Relaxed structures: TiNbO4

Films of TiNbO4 with (100) faces were cut to different thicknesses. Each has the bulk's composition, and bare surfaces. Indices refer to the conventional cell of the ordered crystal (Cmmm). On the tetragonal axes of the simpler crystal in which Ti and Nb aren't told apart, (100) is of the type {110}. The in-plane lattice was held at the bulk's, and all atoms relaxed.

TiNbO4 (Cmmm), relaxed in r2SCAN (VASP):
{"group": "Cmmm", "cell": {"a": 6.636, "b": 6.772, "c": 2.972}, "sites": [["Nb", "2d", 0, 0, 0.5], ["O", "4h", 0.1968, 0.5, 0.5], ["O", "4i", 0, 0.2066, 0], ["Ti", "2b", 0, 0.5, 0]]}

The (100) surface of TiNbO4 (Cmmm), 6.6 Å film, relaxed in r2SCAN (VASP):
12
Lattice="6.7721 0 0 0 2.9723 0 0 0 18.9157" pbc="T T F"
O 0 1.486 6.338
Ti 0 0 7.38
O 2.029 0 7.649
O 4.743 0 7.649
Nb 3.386 1.486 8.135
O 0 1.486 8.944
O 3.386 1.486 9.971
Nb 0 1.486 10.78
O 1.357 0 11.267
O 5.415 0 11.267
Ti 3.386 0 11.536
O 3.386 1.486 12.578

The (100) surface of TiNbO4 (Cmmm), 9.9 Å film, relaxed in r2SCAN (VASP):
18
Lattice="6.7721 0 0 0 2.9723 0 0 0 22.2258" pbc="T T F"
O 0 1.486 6.545
O 2.068 0 7.489
O 4.704 0 7.489
Ti 0 0 7.6
Nb 3.386 1.486 7.895
O 0 1.486 9.119
O 3.386 1.486 9.74
O 1.446 0 11.113
Ti 3.386 0 11.113
O 5.326 0 11.113
Nb 0 1.486 11.113
O 3.386 1.486 12.486
O 0 1.486 13.107
Nb 3.386 1.486 14.331
Ti 0 0 14.625
O 2.068 0 14.737
O 4.704 0 14.737
O 0 1.486 15.681

The (100) surface of TiNbO4 (Cmmm), 13.2 Å film, relaxed in r2SCAN (VASP):
24
Lattice="6.7721 0 0 0 2.9723 0 0 0 25.5359" pbc="T T F"
O 0 1.486 6.344
Ti 0 0 7.388
O 2.05 0 7.537
O 4.722 0 7.537
Nb 3.386 1.486 8.012
O 0 1.486 8.937
O 3.386 1.486 9.862
Nb 0 1.486 10.818
O 1.416 0 11.055
O 5.356 0 11.055
Ti 3.386 0 11.329
O 3.386 1.486 12.489
O 0 1.486 13.047
Ti 0 0 14.206
O 1.97 0 14.481
O 4.802 0 14.481
Nb 3.386 1.486 14.717
O 0 1.486 15.674
O 3.386 1.486 16.599
Nb 0 1.486 17.524
O 1.336 0 17.999
O 5.436 0 17.999
Ti 3.386 0 18.148
O 3.386 1.486 19.192
